Relaxed structures: Pb2SSe

Biaxial strain was applied to Pb2SSe in the (001) plane. Positive strain is tensile. The atoms and the rest of the lattice relaxed, so that the only stress is the imposed one.

Pb2SSe (P4/nmm), relaxed in LDA (GPAW):
{"group": "P4/nmm", "origin": 2, "cell": {"a": 4.192, "c": 11.892}, "sites": [["Pb", "2c", 0.25, 0.25, 0.1305], ["Pb", "2c", 0.25, 0.25, 0.6203], ["S", "2c", 0.25, 0.25, 0.3781], ["Se", "2c", 0.25, 0.25, 0.8761]]}

Pb2SSe (P4/nmm), -1.5% biaxial strain in the (001) plane, relaxed in r2SCAN (VASP):
{"group": "P4/nmm", "origin": 2, "cell": {"a": 4.234, "c": 12.215}, "sites": [["Pb", "2c", 0.25, 0.25, 0.1299], ["Pb", "2c", 0.25, 0.25, 0.6202], ["S", "2c", 0.25, 0.25, 0.3777], ["Se", "2c", 0.25, 0.25, 0.8747]]}

Pb2SSe (P4/nmm), -1.5% biaxial strain in the (001) plane, relaxed in PBEsol (VASP):
{"group": "P4/nmm", "origin": 2, "cell": {"a": 4.181, "c": 12.062}, "sites": [["Pb", "2c", 0.25, 0.25, 0.1309], ["Pb", "2c", 0.25, 0.25, 0.6207], ["S", "2c", 0.25, 0.25, 0.3791], ["Se", "2c", 0.25, 0.25, 0.8771]]}

Pb2SSe (P4/nmm), -0.75% biaxial strain in the (001) plane, relaxed in r2SCAN (VASP):
{"group": "P4/nmm", "origin": 2, "cell": {"a": 4.266, "c": 12.193}, "sites": [["Pb", "2c", 0.25, 0.25, 0.1299], ["Pb", "2c", 0.25, 0.25, 0.6202], ["S", "2c", 0.25, 0.25, 0.3775], ["Se", "2c", 0.25, 0.25, 0.8743]]}

Pb2SSe (P4/nmm), -0.75% biaxial strain in the (001) plane, relaxed in PBEsol (VASP):
{"group": "P4/nmm", "origin": 2, "cell": {"a": 4.213, "c": 12.049}, "sites": [["Pb", "2c", 0.25, 0.25, 0.1304], ["Pb", "2c", 0.25, 0.25, 0.6205], ["S", "2c", 0.25, 0.25, 0.3786], ["Se", "2c", 0.25, 0.25, 0.8763]]}

Pb2SSe (P4/nmm), +0.75% biaxial strain in the (001) plane, relaxed in r2SCAN (VASP):
{"group": "P4/nmm", "origin": 2, "cell": {"a": 4.331, "c": 12.156}, "sites": [["Pb", "2c", 0.25, 0.25, 0.1303], ["Pb", "2c", 0.25, 0.25, 0.6202], ["S", "2c", 0.25, 0.25, 0.3771], ["Se", "2c", 0.25, 0.25, 0.8739]]}

Pb2SSe (P4/nmm), +0.75% biaxial strain in the (001) plane, relaxed in PBEsol (VASP):
{"group": "P4/nmm", "origin": 2, "cell": {"a": 4.277, "c": 12.018}, "sites": [["Pb", "2c", 0.25, 0.25, 0.1303], ["Pb", "2c", 0.25, 0.25, 0.6204], ["S", "2c", 0.25, 0.25, 0.3771], ["Se", "2c", 0.25, 0.25, 0.8744]]}

Pb2SSe (P4/nmm), +1.5% biaxial strain in the (001) plane, relaxed in r2SCAN (VASP):
{"group": "P4/nmm", "origin": 2, "cell": {"a": 4.363, "c": 12.137}, "sites": [["Pb", "2c", 0.25, 0.25, 0.1303], ["Pb", "2c", 0.25, 0.25, 0.6202], ["S", "2c", 0.25, 0.25, 0.3771], ["Se", "2c", 0.25, 0.25, 0.8738]]}

Pb2SSe (P4/nmm), +1.5% biaxial strain in the (001) plane, relaxed in PBEsol (VASP):
{"group": "P4/nmm", "origin": 2, "cell": {"a": 4.309, "c": 12.004}, "sites": [["Pb", "2c", 0.25, 0.25, 0.1303], ["Pb", "2c", 0.25, 0.25, 0.6203], ["S", "2c", 0.25, 0.25, 0.377], ["Se", "2c", 0.25, 0.25, 0.8741]]}

Pb2SSe (P4/nmm), +1.5% biaxial strain in the (001) plane, relaxed in LDA (GPAW):
{"group": "P4/nmm", "origin": 2, "cell": {"a": 4.254, "c": 11.873}, "sites": [["Pb", "2c", 0.25, 0.25, 0.1302], ["Pb", "2c", 0.25, 0.25, 0.6204], ["S", "2c", 0.25, 0.25, 0.377], ["Se", "2c", 0.25, 0.25, 0.8744]]}

Pb2SSe (P4/nmm), +1.5% biaxial strain in the (001) plane, other dimensions held, relaxed in r2SCAN (VASP):
{"group": "P4/nmm", "origin": 2, "cell": {"a": 4.363, "c": 12.176}, "sites": [["Pb", "2c", 0.25, 0.25, 0.1305], ["Pb", "2c", 0.25, 0.25, 0.6202], ["S", "2c", 0.25, 0.25, 0.3771], ["Se", "2c", 0.25, 0.25, 0.8737]]}

Pb2SSe (P4/nmm), +1.5% biaxial strain in the (001) plane, other dimensions held, relaxed in PBEsol (VASP):
{"group": "P4/nmm", "origin": 2, "cell": {"a": 4.309, "c": 12.033}, "sites": [["Pb", "2c", 0.25, 0.25, 0.1304], ["Pb", "2c", 0.25, 0.25, 0.6203], ["S", "2c", 0.25, 0.25, 0.377], ["Se", "2c", 0.25, 0.25, 0.8741]]}
